Monoclinic Hf2ZrZn3Al6 from first principles

Hf2ZrZn3Al6 was modelled from HfZnAl2 (P4/mmm) by replacing 33.3% of the Hf by Zr in an ordered pattern.

How was it computed?
We optimised the atoms and lattice with plane-wave r2SCAN in our DFT code, keeping the symmetry. For comparison we relaxed it with the hybrid HSE06 (our DFT code) and PBEsol (our DFT code).

Computing times, on virtual CPUs of a shared AMD EPYC server
Method | k-points | One run
r2SCAN (our DFT code) | 7×7×5 | 88 s on 1 CPU
PBEsol (our DFT code) | 7×7×5 | 67 s on 1 CPU
HLE17 (VASP) | 7×7×5 | not given
r2SCAN+rVV10 (our DFT code) | 7×7×5 | 91 s on 2 CPUs
HSE03+SOC (our DFT code) | 7×7×5 | 3.4 min on 16 CPUs
HSE06 (our DFT code) | 7×7×5 | 45 s on 8 CPUs
One run is the wall time to compute the 12-atom cell from scratch, at fixed geometry with those k-points, plus any analysis of its bands, orbitals and charges, which differs between methods.

HSE06 tends to make a metal's bands too wide and its moments too large, so a GGA is often nearer to measurement. The density of states is a broadened average over interpolated bands, and can be 20% or more from the value at the Fermi level itself. The k-mesh alone can make changes of about 3% in the density of states, so its trend here is hardly resolved.

Where are the atoms?
data_Hf2ZrZn3Al6
_symmetry_space_group_name_H-M 'C2/m'
_symmetry_Int_Tables_number 12
_cell_length_a 9.849
_cell_length_b 5.737
_cell_length_c 6.993
_cell_angle_alpha 90
_cell_angle_beta 90.69
_cell_angle_gamma 90
loop_
_atom_site_label
_atom_site_fract_x
_atom_site_fract_y
_atom_site_fract_z
Al1 0.25 0.25 0
Al2 0.0836 0.2504 0.3343
Zn1 0.1673 0 0.6651
Zn2 0 0.5 0
Zr1 0 0 0
Hf1 0.3335 0 0.3322

What does the calculation predict?
Property | Method and value
Formation energy (eV/atom) | r2SCAN gives −0.456, HSE06 gives −0.456, PBEsol gives −0.433
Volume per atom (Å³) | r2SCAN gives 16.46, HSE06 gives 16.67, PBEsol gives 16.26
Bulk modulus (GPa) | HSE06 gives 111, PBEsol gives 114
Density of states within 0.4 eV of E_F (states/eV per atom) | r2SCAN gives 0.25, HSE06 gives 0.22, PBEsol gives 0.27
Shear modulus (GPa) | HSE06 gives 85, PBEsol gives 84
Debye temperature from elasticity (K) | HSE06 gives 458, PBEsol gives 453

It has no band gap in r2SCAN. It has none in HSE03+SOC or HSE06 either.

What is known of its stability?
At 0 K, r2SCAN finds no imaginary vibration at the zone centre.